Relaxed structures: NiSbS

In NiSbS, one Ni atom in 8 was replaced by Al, Fe or Cu. All runs used one cell of 24 atoms, in which the atoms and the lattice relaxed.

NiSbS (P213), relaxed in PBE (VASP):
{"group": "P2_13", "cell": {"a": 5.956}, "sites": [["Ni", "4a", 0.0197, 0.0197, 0.0197], ["S", "4a", 0.1193, 0.8807, 0.3807], ["Sb", "4a", 0.1293, 0.6293, 0.8707]]}

Al substituting for Ni in NiSbS (P213), 1 in 8, relaxed in PBE (VASP):
{"group": "R3", "cell": {"a": 8.505, "c": 20.822}, "sites": [["Al", "3a", 0, 0, 0.5142], ["Ni", "3a", 0, 0, 0.0083], ["Ni", "9b", 0.011, 0.4806, 0.4962], ["Ni", "9b", 0.0115, 0.4856, 0.9968], ["S", "3a", 0, 0, 0.3094], ["S", "3a", 0, 0, 0.811], ["S", "9b", 0.0083, 0.2577, 0.5662], ["S", "9b", 0.0147, 0.256, 0.0626], ["Sb", "3a", 0, 0, 0.1861], ["Sb", "3a", 0, 0, 0.6873], ["Sb", "9b", 0.0074, 0.7389, 0.4347], ["Sb", "9b", 0.0093, 0.7546, 0.9381]]}

Fe substituting for Ni in NiSbS (P213), 1 in 8, relaxed in PBE (VASP) (doubtful):
{"group": "R3", "cell": {"a": 8.402, "c": 20.552}, "sites": [["Fe", "3a", 0, 0, 0.51], ["Ni", "3a", 0, 0, 0.0096], ["Ni", "9b", 0.012, 0.4852, 0.997], ["Ni", "9b", 0.013, 0.4866, 0.4967], ["S", "3a", 0, 0, 0.3099], ["S", "3a", 0, 0, 0.8103], ["S", "9b", 0.0056, 0.252, 0.0627], ["S", "9b", 0.0078, 0.2467, 0.5629], ["Sb", "3a", 0, 0, 0.1858], ["Sb", "3a", 0, 0, 0.6851], ["Sb", "9b", 0.0028, 0.7553, 0.4386], ["Sb", "9b", 0.0072, 0.7534, 0.9385]]}

Cu substituting for Ni in NiSbS (P213), 1 in 8, relaxed in PBE (VASP):
{"group": "R3", "cell": {"a": 8.458, "c": 20.734}, "sites": [["Cu", "3a", 0, 0, 0.487], ["Ni", "3a", 0, 0, 0.9907], ["Ni", "9b", 0.1526, 0.3458, 0.837], ["Ni", "9b", 0.1545, 0.3457, 0.337], ["S", "3a", 0, 0, 0.1906], ["S", "3a", 0, 0, 0.6902], ["S", "9b", 0.0802, 0.4064, 0.1015], ["S", "9b", 0.088, 0.412, 0.603], ["Sb", "3a", 0, 0, 0.3146], ["Sb", "3a", 0, 0, 0.8143], ["Sb", "9b", 0.0813, 0.6733, 0.2302], ["Sb", "9b", 0.0865, 0.6713, 0.7288]]}

Cu substituting for Ni in NiSbS (P213), 1 in 8, relaxed in r2SCAN (VASP):
{"group": "R3", "cell": {"a": 8.425, "c": 20.632}, "sites": [["Cu", "3a", 0, 0, 0.5113], ["Ni", "3a", 0, 0, 0.008], ["Ni", "9b", 0.0104, 0.4895, 0.9967], ["Ni", "9b", 0.0106, 0.4872, 0.4968], ["S", "3a", 0, 0, 0.3099], ["S", "3a", 0, 0, 0.8092], ["S", "9b", 0.0071, 0.2602, 0.5652], ["S", "9b", 0.0097, 0.2547, 0.0638], ["Sb", "3a", 0, 0, 0.1868], ["Sb", "3a", 0, 0, 0.6862], ["Sb", "9b", 0.0019, 0.7519, 0.9375], ["Sb", "9b", 0.004, 0.7464, 0.4362]]}
